Relaxed structures from a DFT study of Ti on Al's site in AlN (P63mc); neutral

They can include metastable forms, forms that only their symmetry keeps from distorting, and reference structures, such as a clean host or a free molecule. Many lattices were held, and may come from another functional.

A supercell with the defect (35 Al, 36 N and 1 Ti atoms, net moment 1 μB), relaxed in r2SCAN:
72
Lattice="9.3154 0 0 4.6577 8.0673 0 0 0 9.952" pbc="T T T"
Al 3.13 1.795 0.018
Al 6.179 1.796 0.02
Al 4.665 4.486 0.008
Al 7.767 4.501 0.012
Al 10.882 4.503 0.018
Al 12.408 7.142 0.02
Al 6.229 7.166 0.012
Al 9.316 7.171 0.004
N 3.098 1.79 1.914
N 6.201 1.788 1.915
N 4.656 4.48 1.904
N 7.76 4.481 1.909
N 10.863 4.476 1.915
N 6.208 7.168 1.909
N 9.312 7.168 1.903
N 12.413 7.164 1.915
N 9.297 1.781 1.972
Al 1.542 0.893 2.504
Al 4.652 0.892 2.5
Al 7.754 0.891 2.52
Al 3.105 3.586 2.497
Al 6.209 3.585 2.497
Al 9.308 3.578 2.504
Al 4.657 6.274 2.497
Al 7.764 6.275 2.496
Al 10.861 6.271 2.5
N 1.556 0.898 4.412
N 4.659 0.895 4.394
N 7.759 0.895 4.419
N 3.111 3.59 4.392
N 6.211 3.588 4.392
N 9.318 3.589 4.412
N 4.66 6.275 4.393
N 7.767 6.278 4.391
N 10.867 6.278 4.394
Al 3.11 1.796 4.979
Al 6.203 1.796 4.983
Al 9.315 1.792 4.995
Al 4.659 4.483 4.986
Al 7.759 4.485 4.98
Al 10.873 4.484 4.979
Al 6.211 7.166 4.98
Al 9.315 7.171 4.987
Al 12.419 7.163 4.983
N 3.114 1.799 6.87
N 6.2 1.796 6.876
N 9.312 1.791 6.928
N 4.658 4.482 6.886
N 7.752 4.485 6.871
N 10.878 4.485 6.87
N 6.208 7.16 6.871
N 9.314 7.169 6.886
N 12.419 7.159 6.876
Al 1.582 0.883 7.448
Al 7.736 0.881 7.448
Al 9.318 3.618 7.448
Al 4.656 0.899 7.474
Al 3.108 3.587 7.472
Al 6.212 3.587 7.472
Al 4.66 6.276 7.472
Al 7.762 6.274 7.473
Al 10.869 6.272 7.474
N 7.656 0.836 9.344
N 1.665 0.856 9.327
N 9.336 3.704 9.327
N 4.661 0.899 9.37
N 3.114 3.591 9.375
N 6.222 3.588 9.374
N 4.665 6.285 9.374
N 7.767 6.278 9.368
N 10.872 6.277 9.37
Ti 9.286 1.776 9.853

A supercell with the defect (95 Al, 96 N and 1 Ti atoms, net moment 1 μB), relaxed in r2SCAN:
192
Lattice="12.4205 0 0 6.2102 10.7565 0 0 0 14.928" pbc="T T T"
Al 3.142 1.795 0.016
Al 6.209 1.796 0.013
Al 9.271 1.795 0.019
Al 4.664 4.486 0.01
Al 7.765 4.485 0.009
Al 10.867 4.507 0.011
Al 13.992 4.512 0.016
Al 6.214 7.172 0.009
Al 9.317 7.172 0.011
Al 12.422 7.172 0.007
Al 15.528 7.169 0.013
Al 7.785 9.847 0.011
Al 17.057 9.821 0.019
Al 10.87 9.861 0.006
Al 13.968 9.857 0.008
N 3.105 1.793 1.912
N 6.207 1.793 1.912
N 9.305 1.791 1.913
N 4.658 4.482 1.909
N 7.763 4.482 1.908
N 10.865 4.484 1.907
N 13.973 4.481 1.912
N 6.21 7.171 1.908
N 9.315 7.17 1.91
N 12.42 7.169 1.907
N 15.525 7.168 1.912
N 7.764 9.855 1.907
N 10.866 9.86 1.907
N 13.971 9.859 1.909
N 17.071 9.851 1.913
N 12.405 1.783 1.964
Al 1.546 0.892 2.498
Al 4.656 0.896 2.501
Al 7.756 0.894 2.504
Al 10.857 0.89 2.513
Al 3.104 3.585 2.501
Al 6.21 3.586 2.498
Al 9.316 3.585 2.5
Al 12.414 3.581 2.497
Al 4.658 6.274 2.499
Al 7.763 6.275 2.498
Al 10.868 6.275 2.499
Al 13.971 6.273 2.501
Al 6.21 8.965 2.5
Al 9.316 8.963 2.499
Al 12.418 8.962 2.496
Al 15.52 8.959 2.503
N 1.557 0.894 4.401
N 4.658 0.896 4.399
N 7.76 0.896 4.4
N 10.859 0.892 4.409
N 3.105 3.586 4.4
N 6.211 3.586 4.396
N 9.316 3.585 4.399
N 12.42 3.591 4.401
N 4.658 6.275 4.396
N 7.763 6.275 4.396
N 10.868 6.275 4.397
N 13.973 6.275 4.399
N 6.21 8.965 4.399
N 9.315 8.964 4.397
N 12.42 8.963 4.395
N 15.524 8.962 4.4
Al 3.104 1.792 4.988
Al 6.209 1.793 4.986
Al 9.312 1.792 4.991
Al 12.419 1.792 4.977
Al 4.658 4.482 4.985
Al 7.763 4.482 4.985
Al 10.869 4.482 4.988
Al 13.971 4.481 4.987
Al 6.21 7.171 4.985
Al 9.315 7.171 4.985
Al 12.42 7.171 4.985
Al 15.525 7.169 4.986
Al 7.763 9.861 4.988
Al 10.868 9.859 4.985
Al 13.971 9.859 4.987
Al 17.076 9.858 4.991
N 3.104 1.792 6.887
N 6.209 1.793 6.884
N 9.314 1.792 6.89
N 12.419 1.792 6.883
N 4.659 4.482 6.882
N 7.762 4.482 6.883
N 10.868 4.481 6.888
N 13.972 4.481 6.887
N 6.21 7.17 6.883
N 9.314 7.17 6.883
N 12.42 7.171 6.882
N 15.526 7.17 6.884
N 7.762 9.86 6.888
N 10.868 9.859 6.882
N 13.971 9.859 6.884
N 17.077 9.859 6.89
Al 1.55 0.898 7.475
Al 4.658 0.896 7.47
Al 7.761 0.895 7.472
Al 10.87 0.898 7.476
Al 3.107 3.587 7.469
Al 6.21 3.586 7.472
Al 9.314 3.587 7.471
Al 12.421 3.582 7.475
Al 4.658 6.274 7.472
Al 7.763 6.275 7.472
Al 10.868 6.276 7.471
Al 13.973 6.276 7.47
Al 6.21 8.962 7.472
Al 9.317 8.963 7.471
Al 12.42 8.963 7.473
Al 15.524 8.963 7.472
N 1.55 0.899 9.381
N 4.661 0.896 9.367
N 7.762 0.895 9.369
N 10.872 0.899 9.382
N 3.11 3.588 9.365
N 6.212 3.587 9.37
N 9.314 3.587 9.368
N 12.422 3.582 9.381
N 4.659 6.276 9.37
N 7.764 6.275 9.37
N 10.869 6.277 9.367
N 13.974 6.278 9.367
N 6.211 8.962 9.368
N 9.318 8.964 9.368
N 12.421 8.964 9.371
N 15.524 8.964 9.369
Al 3.112 1.797 9.951
Al 6.21 1.794 9.958
Al 9.31 1.795 9.954
Al 12.421 1.793 9.981
Al 4.66 4.483 9.96
Al 7.763 4.483 9.96
Al 10.864 4.485 9.953
Al 13.98 4.486 9.951
Al 6.211 7.17 9.96
Al 9.316 7.171 9.957
Al 12.421 7.171 9.959
Al 15.526 7.171 9.958
Al 7.764 9.855 9.953
Al 10.869 9.861 9.959
Al 13.972 9.86 9.96
Al 17.078 9.854 9.954
N 3.118 1.8 11.844
N 9.305 1.796 11.85
N 10.859 4.488 11.846
N 13.986 4.489 11.844
N 7.764 9.849 11.847
N 6.211 1.795 11.854
N 12.419 1.792 11.912
N 4.661 4.484 11.859
N 7.763 4.483 11.859
N 6.211 7.171 11.859
N 9.315 7.171 11.854
N 12.421 7.17 11.858
N 15.528 7.17 11.854
N 17.076 9.849 11.85
N 10.868 9.861 11.858
N 13.973 9.86 11.859
Al 1.586 0.881 12.428
Al 4.663 0.899 12.447
Al 7.757 0.897 12.448
Al 10.838 0.879 12.427
Al 3.109 3.588 12.446
Al 6.212 3.586 12.448
Al 9.316 3.587 12.446
Al 12.424 3.622 12.428
Al 4.659 6.276 12.448
Al 7.765 6.276 12.447
Al 10.866 6.279 12.447
Al 13.978 6.278 12.447
Al 6.212 8.964 12.446
Al 9.318 8.96 12.447
Al 12.42 8.963 12.449
Al 15.523 8.958 12.448
N 10.75 0.829 14.323
N 1.67 0.851 14.306
N 4.679 0.897 14.345
N 7.743 0.894 14.346
N 3.112 3.59 14.348
N 6.215 3.588 14.348
N 9.322 3.585 14.348
N 12.439 3.71 14.306
N 4.662 6.278 14.348
N 7.765 6.276 14.347
N 10.862 6.29 14.344
N 13.984 6.293 14.345
N 15.513 8.948 14.346
N 6.213 8.97 14.348
N 9.326 8.952 14.344
N 12.42 8.963 14.347
Ti 12.39 1.773 14.822

A supercell with the defect (35 Al, 36 N and 1 Ti atoms, net moment 1 μB), relaxed in HSE06 with r2SCAN's correction to the forces for the k-mesh:
72
Lattice="9.3133 0 0 4.6567 8.0656 0 0 0 9.9491" pbc="T T T"
Al 3.127 1.788 0.012
Al 6.186 1.789 0.013
Al 4.657 4.481 0.006
Al 7.754 4.503 0.012
Al 10.874 4.503 0.012
Al 6.224 7.153 0.012
Al 9.314 7.17 0.002
Al 12.403 7.151 0.013
N 3.101 1.789 1.911
N 6.205 1.789 1.911
N 4.654 4.478 1.903
N 7.759 4.479 1.91
N 10.862 4.479 1.911
N 6.207 7.167 1.91
N 9.311 7.167 1.902
N 12.414 7.166 1.911
N 9.308 1.789 1.98
Al 1.554 0.894 2.512
Al 4.655 0.893 2.496
Al 7.756 0.893 2.514
Al 3.105 3.585 2.494
Al 6.208 3.585 2.494
Al 9.312 3.588 2.513
Al 4.656 6.272 2.494
Al 7.763 6.274 2.496
Al 10.862 6.274 2.496
N 1.558 0.896 4.413
N 4.659 0.896 4.391
N 7.759 0.896 4.414
N 3.109 3.588 4.39
N 6.209 3.588 4.39
N 9.316 3.591 4.413
N 4.659 6.273 4.39
N 7.765 6.277 4.39
N 10.866 6.277 4.391
Al 3.11 1.795 4.979
Al 6.203 1.795 4.98
Al 9.313 1.792 4.992
Al 4.657 4.481 4.983
Al 7.756 4.485 4.98
Al 10.871 4.484 4.98
Al 6.209 7.163 4.98
Al 9.313 7.17 4.984
Al 12.417 7.163 4.98
N 3.111 1.796 6.87
N 6.198 1.796 6.871
N 9.311 1.79 6.92
N 4.654 4.479 6.883
N 7.749 4.484 6.871
N 10.873 4.483 6.87
N 6.205 7.156 6.871
N 9.311 7.167 6.882
N 12.416 7.157 6.871
Al 1.578 0.881 7.448
Al 7.736 0.881 7.449
Al 9.313 3.614 7.448
Al 4.656 0.897 7.47
Al 3.105 3.585 7.469
Al 6.208 3.585 7.469
Al 4.656 6.273 7.469
Al 7.76 6.272 7.47
Al 10.867 6.272 7.47
N 1.654 0.842 9.331
N 7.665 0.841 9.335
N 9.317 3.701 9.331
N 4.66 0.898 9.365
N 3.105 3.586 9.371
N 6.214 3.586 9.371
N 4.66 6.278 9.371
N 7.765 6.276 9.366
N 10.868 6.276 9.365
Ti 9.311 1.792 9.889

A supercell with the defect (35 Al, 36 N and 1 Ti atoms, net moment 1 μB), relaxed in PBEsol with r2SCAN's correction to the forces for the k-mesh:
72
Lattice="9.3391 0 0 4.6695 8.0879 0 0 0 9.9644" pbc="T T T"
Al 3.138 1.801 0.02
Al 6.196 1.805 0.023
Al 4.677 4.499 0.008
Al 7.788 4.509 0.015
Al 10.909 4.512 0.02
Al 6.242 7.186 0.015
Al 9.339 7.189 0.004
Al 12.443 7.161 0.022
N 3.106 1.794 1.92
N 6.216 1.792 1.921
N 9.32 1.785 1.947
N 4.667 4.491 1.909
N 7.778 4.493 1.914
N 10.89 4.487 1.92
N 6.224 7.184 1.914
N 9.335 7.186 1.908
N 12.443 7.181 1.92
Al 1.543 0.895 2.5
Al 4.663 0.894 2.504
Al 7.776 0.894 2.516
Al 3.113 3.595 2.501
Al 6.225 3.594 2.5
Al 9.33 3.584 2.499
Al 4.669 6.29 2.5
Al 7.784 6.291 2.5
Al 10.888 6.287 2.503
N 1.56 0.902 4.414
N 4.671 0.897 4.402
N 7.782 0.899 4.422
N 3.12 3.599 4.399
N 6.227 3.598 4.4
N 9.343 3.597 4.413
N 4.672 6.291 4.4
N 7.787 6.294 4.399
N 10.895 6.294 4.402
Al 3.117 1.801 4.984
Al 6.219 1.801 4.987
Al 9.339 1.798 4.999
Al 4.671 4.494 4.993
Al 7.78 4.496 4.984
Al 10.901 4.495 4.983
Al 6.227 7.186 4.984
Al 9.338 7.189 4.994
Al 12.451 7.182 4.987
N 3.121 1.803 6.881
N 6.216 1.801 6.886
N 9.337 1.795 6.936
N 4.67 4.493 6.897
N 7.773 4.495 6.882
N 10.905 4.496 6.88
N 6.224 7.179 6.882
N 9.337 7.187 6.897
N 12.45 7.178 6.886
Al 1.584 0.886 7.458
Al 4.669 0.901 7.483
Al 7.758 0.885 7.453
Al 3.116 3.596 7.482
Al 6.229 3.596 7.481
Al 9.342 3.625 7.459
Al 4.672 6.293 7.481
Al 7.782 6.29 7.482
Al 10.897 6.288 7.483
N 1.658 0.866 9.347
N 9.36 3.7 9.347
N 7.685 0.845 9.358
N 4.674 0.902 9.384
N 3.122 3.601 9.388
N 6.238 3.599 9.387
N 4.678 6.301 9.387
N 7.786 6.294 9.381
N 10.9 6.294 9.383
Ti 9.304 1.775 9.85
